Relaxed structures: In5Al3P5As3

In In5Al3P5As3, one As atom in 9 (site 1 of 3) was replaced by Se or Te. All runs used one cell of 48 atoms, in which the atoms and the lattice relaxed.

Se substituting for As (site 1 of 3) in In5Al3P5As3 (P3m1), 1 in 9, relaxed in r2SCAN (VASP):
{"group": "P31m", "cell": {"a": 7.107, "c": 27.078}, "sites": [["Al", "1a", 0, 0, 0.2368], ["Al", "1a", 0, 0, 0.7526], ["Al", "2b", "1/3", "2/3", 0.2382], ["Al", "2b", "1/3", "2/3", 0.7526], ["Al", "3c", 0, 0.333, 0.1275], ["As", "1a", 0, 0, 0.843], ["As", "2b", "1/3", "2/3", 0.3299], ["As", "2b", "1/3", "2/3", 0.843], ["As", "3c", 0, 0.3333, 0.7239], ["In", "1a", 0, 0, 0.0079], ["In", "1a", 0, 0, 0.4988], ["In", "2b", "1/3", "2/3", 0.0081], ["In", "2b", "1/3", "2/3", 0.4985], ["In", "3c", 0, 0.3334, 0.8808], ["In", "3c", 0, 0.3336, 0.6261], ["In", "3c", 0, 0.3451, 0.3711], ["P", "1a", 0, 0, 0.1028], ["P", "1a", 0, 0, 0.5926], ["P", "2b", "1/3", "2/3", 0.103], ["P", "2b", "1/3", "2/3", 0.5924], ["P", "3c", 0, 0.3324, 0.4646], ["P", "3c", 0, 0.333, 0.2158], ["P", "3c", 0, 0.3335, 0.9748], ["Se", "1a", 0, 0, 0.3304]]}

Se substituting for As (site 1 of 3) in In5Al3P5As3 (P3m1), 1 in 9, relaxed in PBEsol (VASP):
{"group": "P31m", "cell": {"a": 7.094, "c": 26.945}, "sites": [["Al", "1a", 0, 0, 0.2363], ["Al", "1a", 0, 0, 0.7524], ["Al", "2b", "1/3", "2/3", 0.2375], ["Al", "2b", "1/3", "2/3", 0.7524], ["Al", "3c", 0, 0.333, 0.1273], ["As", "1a", 0, 0, 0.8434], ["As", "2b", "1/3", "2/3", 0.3298], ["As", "2b", "1/3", "2/3", 0.8434], ["As", "3c", 0, 0.3334, 0.7235], ["In", "1a", 0, 0, 0.0082], ["In", "1a", 0, 0, 0.4987], ["In", "2b", "1/3", "2/3", 0.0084], ["In", "2b", "1/3", "2/3", 0.4982], ["In", "3c", 0, 0.3334, 0.8812], ["In", "3c", 0, 0.3337, 0.6257], ["In", "3c", 0, 0.3446, 0.371], ["P", "1a", 0, 0, 0.1032], ["P", "1a", 0, 0, 0.5926], ["P", "2b", "1/3", "2/3", 0.1034], ["P", "2b", "1/3", "2/3", 0.5922], ["P", "3c", 0, 0.3322, 0.4648], ["P", "3c", 0, 0.333, 0.216], ["P", "3c", 0, 0.3335, 0.9753], ["Se", "1a", 0, 0, 0.3306]]}

Te substituting for As (site 1 of 3) in In5Al3P5As3 (P3m1), 1 in 9, relaxed in r2SCAN (VASP):
{"group": "P31m", "cell": {"a": 7.126, "c": 27.172}, "sites": [["Al", "1a", 0, 0, 0.2307], ["Al", "1a", 0, 0, 0.753], ["Al", "2b", "1/3", "2/3", 0.2375], ["Al", "2b", "1/3", "2/3", 0.7528], ["Al", "3c", 0, 0.335, 0.1259], ["As", "1a", 0, 0, 0.8431], ["As", "2b", "1/3", "2/3", 0.3295], ["As", "2b", "1/3", "2/3", 0.843], ["As", "3c", 0, 0.333, 0.7245], ["In", "1a", 0, 0, 0.0074], ["In", "1a", 0, 0, 0.4986], ["In", "2b", "1/3", "2/3", 0.007], ["In", "2b", "1/3", "2/3", 0.5009], ["In", "3c", 0, 0.332, 0.627], ["In", "3c", 0, 0.3333, 0.8805], ["In", "3c", 0, 0.3611, 0.3734], ["P", "1a", 0, 0, 0.1024], ["P", "1a", 0, 0, 0.5927], ["P", "2b", "1/3", "2/3", 0.1015], ["P", "2b", "1/3", "2/3", 0.5943], ["P", "3c", 0, 0.333, 0.9742], ["P", "3c", 0, 0.3356, 0.4665], ["P", "3c", 0, 0.3357, 0.214], ["Te", "1a", 0, 0, 0.3308]]}

Te substituting for As (site 1 of 3) in In5Al3P5As3 (P3m1), 1 in 9, relaxed in PBEsol (VASP):
{"group": "P31m", "cell": {"a": 7.117, "c": 27.001}, "sites": [["Al", "1a", 0, 0, 0.2297], ["Al", "1a", 0, 0, 0.7526], ["Al", "2b", "1/3", "2/3", 0.2371], ["Al", "2b", "1/3", "2/3", 0.7524], ["Al", "3c", 0, 0.3352, 0.1258], ["As", "1a", 0, 0, 0.8434], ["As", "2b", "1/3", "2/3", 0.3297], ["As", "2b", "1/3", "2/3", 0.8433], ["As", "3c", 0, 0.333, 0.7241], ["In", "1a", 0, 0, 0.0077], ["In", "1a", 0, 0, 0.4983], ["In", "2b", "1/3", "2/3", 0.0071], ["In", "2b", "1/3", "2/3", 0.5006], ["In", "3c", 0, 0.332, 0.6264], ["In", "3c", 0, 0.3332, 0.8808], ["In", "3c", 0, 0.3601, 0.3736], ["P", "1a", 0, 0, 0.1031], ["P", "1a", 0, 0, 0.5926], ["P", "2b", "1/3", "2/3", 0.1019], ["P", "2b", "1/3", "2/3", 0.5943], ["P", "3c", 0, 0.3329, 0.9747], ["P", "3c", 0, 0.3355, 0.4667], ["P", "3c", 0, 0.3361, 0.2144], ["Te", "1a", 0, 0, 0.3307]]}
